Crystal record: In2Ga3AsSb4 (Imm2)

The starting structure is that of GaSb (F-43m), with 1/5 of the Sb replaced by As and 2/5 of the Ga replaced by In in one ordered arrangement.

r2SCAN: meta-GGA DFT, gave the structure
HSE06: hybrid DFT, at the r2SCAN geometry

Computing times, on virtual CPUs of a shared Intel Xeon server
Method | k-points | One run
r2SCAN | 7×7×7 | 2.9 min on 4 CPUs
r2SCAN+rVV10 | 7×7×7 | 3.5 min on 2 CPUs
PBEsol0+SOC | 4×4×4 | 16 min on 12 CPUs
HSE06 | 7×7×7 | 3.5 min on 16 CPUs
One run is the wall time to compute the 10-atom cell from scratch, at fixed geometry with those k-points, plus any analysis of its bands, orbitals and charges, which differs between methods.

Spin-orbit coupling is left out of the properties listed below, though the crystal holds Sb. For the thermal conductivity, force constants were fitted to randomly displaced supercells, with k-meshes of their own, for the phonons' Boltzmann equation with three-phonon, four-phonon and isotope scattering. The crystal is perfect, ordered and at its 0 K volume, and conduction and scattering by electrons are left out. With r2SCAN or PBEsol, half of about 90 measured crystals came within a fifth and nine in ten within a factor of 2, not counting the softest and most anharmonic, for which no value is given. Where a gap was too narrow for Born charges, long-range dipole forces are left out, which in tests changed a value by up to about 10%. A random alloy can conduct several times less than an ordered one, and tens of times less if its masses differ widely. A learned potential lacks long-range dipole forces, and is typically 10 to 25% from DFT.

data_In2Ga3AsSb4
_symmetry_space_group_name_H-M 'Imm2'
_symmetry_Int_Tables_number 44
_cell_length_a 4.383
_cell_length_b 4.395
_cell_length_c 31.15
_cell_angle_alpha 90
_cell_angle_beta 90
_cell_angle_gamma 90
loop_
_atom_site_label
_atom_site_fract_x
_atom_site_fract_y
_atom_site_fract_z
Ga1 0 0 0.0001
Ga2 0 0 0.4027
Ga3 0 0 0.1949
As1 0.5 0 0.1528
In1 0 0 0.7986
In2 0 0 0.6042
Sb1 0 0.5 0.4513
Sb2 0.5 0 0.3542
Sb3 0 0.5 0.2429
Sb4 0 0.5 0.0483

At 0 K, r2SCAN finds no imaginary vibration at the zone centre.

Property | Method and value
Band gap (eV) | r2SCAN gives 0.00, HSE06 gives 0.28
Formation energy (eV/atom) | r2SCAN gives −0.243
Volume per atom (Å³) | r2SCAN gives 30.00
Mean lattice thermal conductivity at 300 K (W/(m K)) | r2SCAN gives 12.3

It has no band gap in r2SCAN. PBEsol in a DFT program disagrees on the formation energy, giving −0.107 eV/atom. The machine-learned potential PET-OMat-S disagrees on the mean lattice thermal conductivity at 300 K, giving 8.9 W/(m K).